Relaxed structures: ScGaN2

Films of ScGaN2 with (10-10) faces were cut to different thicknesses. Each has the bulk's composition, and bare surfaces. Indices refer to the conventional cell of the ordered crystal (R-3m). On the cubic axes of the simpler crystal in which Sc and Ga aren't told apart, (10-10) is of the type {211}. The in-plane lattice was held at the bulk's, and all atoms relaxed.

The (10-10) surface of ScGaN2 (R-3m), 3.6 Å film, relaxed in PBE (Quantum ESPRESSO):
16
Lattice="3.137 0 0 0 14.9231 0 0 0 15.721" pbc="T T F"
N 0 2.01 6.436
Ga 1.568 3.125 6.52
N 0 9.34 6.843
Sc 1.568 10.587 6.798
N 1.568 12.998 6.986
Sc 1.568 0.28 7.135
N 1.568 4.922 7.206
Ga 1.568 6.915 7.619
Ga 0 12.983 8.102
N 0 0.052 8.515
Sc 0 4.694 8.586
N 0 6.9 8.735
Sc 0 9.311 8.923
N 1.568 10.558 8.878
Ga 0 1.85 9.201
N 1.568 2.964 9.285

The (10-10) surface of ScGaN2 (R-3m), 4.5 Å film, relaxed in PBE (Quantum ESPRESSO):
20
Lattice="3.137 0 0 0 14.9231 0 0 0 16.628" pbc="T T F"
Ga 1.568 1.741 6.078
N 1.568 3.53 6.549
Sc 1.568 10.961 6.637
N 1.568 6.502 6.828
N 0 0.845 6.866
Sc 0 5.152 6.897
N 1.568 12.858 7.399
N 0 10.268 7.607
Ga 0 2.64 8.159
Sc 1.568 0 8.314
Ga 1.568 7.462 8.314
Ga 0 12.283 8.469
N 0 4.655 9.021
N 1.568 2.065 9.229
Sc 0 9.771 9.731
N 1.568 8.421 9.8
N 0 14.078 9.762
Sc 1.568 3.962 9.991
N 1.568 11.393 10.079
Ga 1.568 13.182 10.55

The (10-10) surface of ScGaN2 (R-3m), 5.4 Å film, relaxed in PBE (Quantum ESPRESSO) (doubtful: the cells may differ in a second way, such as a distortion that only some of them made, so their differences needn't come from the stated change):
24
Lattice="3.137 0 0 0 14.9231 0 0 0 17.535" pbc="T T F"
N 0 1.54 4.901
Ga 1.568 2.693 5.057
Sc 1.568 0.095 5.767
N 1.568 3.865 6.504
N 0 13.88 6.538
Ga 0 12.077 7.07
Sc 0 5.262 7.488
N 1.568 11.175 7.472
Ga 0 2.621 7.592
N 1.568 1.169 7.746
N 1.568 6.175 8.442
Sc 0 14.898 8.42
N 0 3.774 9.093
Sc 1.568 9.974 9.115
N 0 8.78 9.789
Ga 1.568 7.327 9.943
Sc 1.568 4.686 10.047
N 0 13.697 10.063
Ga 1.568 12.795 10.465
N 0 6.084 11.031
N 1.568 10.992 10.996
Sc 0 9.854 11.768
Ga 0 7.255 12.477
N 1.568 8.408 12.634
